Crystal record: Pd3PtZn2 (P4/mmm)

Pd3PtZn2 was derived from Pd3AuZn2 (P4/mmm) by replacing Au by Pt.

Method
r2SCAN: meta-GGA DFT (our DFT code), gave the structure
PBEsol: plane-wave DFT (our DFT code), relaxed for itself
PET-OMat-S: machine-learned potential, relaxed for itself
LDA: plane-wave DFT (GPAW), at the r2SCAN geometry

Computing times, on virtual CPUs of a shared AMD EPYC server
Method | k-points | One run
r2SCAN (our DFT code) | 12×12×4 | 48 s on 1 CPU
PBEsol (our DFT code) | 12×12×4 | 28 s on 1 CPU
LDA (GPAW) | 12×12×4 | not given
r2SCAN-L (VASP) | 12×12×4 | not given
r2SCAN+SOC (our DFT code) | 12×12×4 | 86 s on 2 CPUs
PET-OMat-S | n/a | under 1 s on 1 CPU
One run is the wall time to compute the 6-atom cell from scratch, at fixed geometry with those k-points, plus any analysis of its bands, orbitals and charges, which differs between methods.

The density of states is a broadened average over interpolated bands, and can be 20% or more from the value at the Fermi level itself.

Structure
Tetragonal, P4/mmm (No. 123), with a = 2.837 Å, c = 10.643 Å
Zn 2h (1/2, 1/2, 0.1609)
Pd 1a (0, 0, 0), 2g (0, 0, 0.3147)
Pt 1d (1/2, 1/2, 1/2)

Stability
At 0 K, PBEsol finds no imaginary vibration at the zone centre.

Properties
Property | r2SCAN | PBEsol | PET-OMat-S | LDA
Formation energy (eV/atom) | −0.433 | −0.409 | −0.410 | n/a
Volume per atom (Å³) | 14.27 | 14.02 | 14.73 | n/a
Bulk modulus (GPa) | 182 | 193 | 160 | n/a
Density of states at E_F (states/eV per atom) | 0.41 | 0.52 | n/a | 0.52
Shear modulus (GPa) | 63 | 68 | 53 | n/a
Debye temperature from elasticity (K) | 309 | 321 | 284 | n/a
Highest phonon at Γ (cm⁻¹) | n/a | 226 | 211 | n/a

It has no band gap in r2SCAN, and the states at the Fermi level are mainly Pt d and Pd d.